Monoclinic Co3Ni5 from first principles

The starting structure is a calculated one from the Alexandria database (agm005534560).

How was it computed?
We optimised the atoms and lattice with plane-wave PBEsol in our DFT code, keeping the symmetry. We then ran the hybrid HSE06 (our DFT code) and r2SCAN (VASP) on the result. For comparison we relaxed it with the machine-learned potential SevenNet-l3i5.

Computing times, on virtual CPUs of a shared AMD EPYC server
Method | k-points | One run
PBEsol (our DFT code) | 8×10×7 | 1.9 min on 2 CPUs
r2SCAN (VASP) | 8×10×7 | not given
SCAN+rVV10 (VASP) | 8×10×7 | not given
HSE06 (our DFT code) | 7×8×6 | 6.7 min on 12 CPUs
SevenNet-l3i5 | n/a | 1 s on 1 CPU
PBEsol+DMFT (w2dynamics) | 10×8×8 | not given
One run is the wall time to compute the 8-atom cell from scratch, at fixed geometry with those k-points, plus any analysis of its bands, orbitals and charges, which differs between methods. DMFT's k-points and times are for primitive cells, which can have fewer atoms, and one run covers its bands and all the iterations of its loop.

HSE06 tends to make a metal's bands too wide and its moments too large, so a GGA is often nearer to measurement. The density of states is a broadened average over interpolated bands, and can be 20% or more from the value at the Fermi level itself. Bulk Co3Ni5 was computed with parallel spins. At its relaxed geometry under PBEsol, one antiparallel start ends about 60 meV per magnetic atom higher, and no other order was tried. A review of the runs doubts the formation energy from HSE06 (our DFT code), as the run may have ended in a false, metastable or unconverged electronic or spin state.

What does the calculation predict?
Property | Method and value
Formation energy (eV/atom) | PBEsol gives −0.003, SevenNet-l3i5 gives −0.021
Spin moment per atom (μB) | PBEsol gives 1.02, HSE06 gives 1.17, r2SCAN gives 1.12
Volume per atom (Å³) | PBEsol gives 10.39, SevenNet-l3i5 gives 10.75
Bulk modulus (GPa) | SevenNet-l3i5 gives 215
Density of states within 0.4 eV of E_F (states/eV per atom) | PBEsol gives 1.17, HSE06 gives 0.31, r2SCAN gives 0.94

It has no band gap in PBEsol, and the states at the Fermi level are mainly Ni d and Co d. It has none in HSE06 either. Dynamical mean-field theory (PBEsol+DMFT in w2dynamics; U = 7.3 eV and J = 0.88 eV on Co d; U = 8.5 eV and J = 0.93 eV on Ni d) describes the paramagnet at 600 K. Such results depend on U and J. The paramagnet is a metal whose quasiparticles are damped, so its mass enhancement is rough. It has a mass enhancement of 2.5 and unscreened d moments of up to 1.1 μB.

What is known of its stability?
At 0 K, SevenNet-l3i5 finds no imaginary vibration in a supercell of 32 atoms.

Where are the atoms?
The crystal is monoclinic, P2/m (No. 10), with a = 4.894 Å, b = 3.464 Å, c = 5.453 Å, β = 116.0°. Its sites are Co 1a (0, 0, 0), 2n (0.122, 1/2, 0.747); Ni 1d (1/2, 0, 0), 2m (0.247, 0, 0.497), 2n (0.373, 1/2, 0.246).